Crystal record: Sn3CSi8 (C222)

Sn3CSi8 was built from GeSi2 (I41/amd; itself made from Si by substitution) by replacing Ge by Sn, then replacing 25% of the Sn by C in an ordered pattern.

We optimised the atoms and lattice with plane-wave PBEsol in VASP, keeping the symmetry. For comparison we relaxed it with the machine-learned potential PET-OMat-S.

Computing times, on virtual CPUs of a shared server
Method | k-points | One run
PBEsol (VASP) | 5×5×5 | 3.6 min on 1 CPU
PET-OMat-S | n/a | under 1 s on 1 CPU
One run is the wall time to compute the 12-atom cell from scratch, at fixed geometry with those k-points, plus any analysis of its bands, orbitals and charges, which differs between methods.

The density of states is a broadened average over interpolated bands, and can be 20% or more from the value at the Fermi level itself. The formation energy's elemental references include diamond-cubic C.

The crystal is orthorhombic (C222). Its primitive cell in extended XYZ format, in Å:
12
Lattice="-3.9206 3.9206 0 -3.8982 -3.8982 0 1.9491 1.9491 8.1611" pbc="T T T"
Si -2.337 1.99 2.903
Si -5.493 1.941 2.903
Si -5.864 0.017 1.528
Si -1.955 0.006 1.724
Si -3.89 3.544 5.258
Si -3.94 0.388 5.258
Si -1.966 3.915 6.633
Si -1.955 0.006 6.438
C -3.915 1.966 4.081
Sn -0.006 1.955 4.081
Sn -0.123 0.123 0
Sn -3.787 -0.111 0

At 0 K, PET-OMat-S finds no imaginary vibration in a supercell of 48 atoms. In PBEsol it is unstable against its elements.

Method | Formation energy (eV/atom) | Volume per atom (Å³) | Bulk modulus (GPa) | Density of states within 0.4 eV of E_F (states/eV per atom)
PBEsol | 0.218 | 20.79 | n/a | 0.14
PET-OMat-S | 0.230 | 21.37 | 77 | n/a

It has no band gap in PBEsol, and the states at the Fermi level are mainly Si p and Sn p.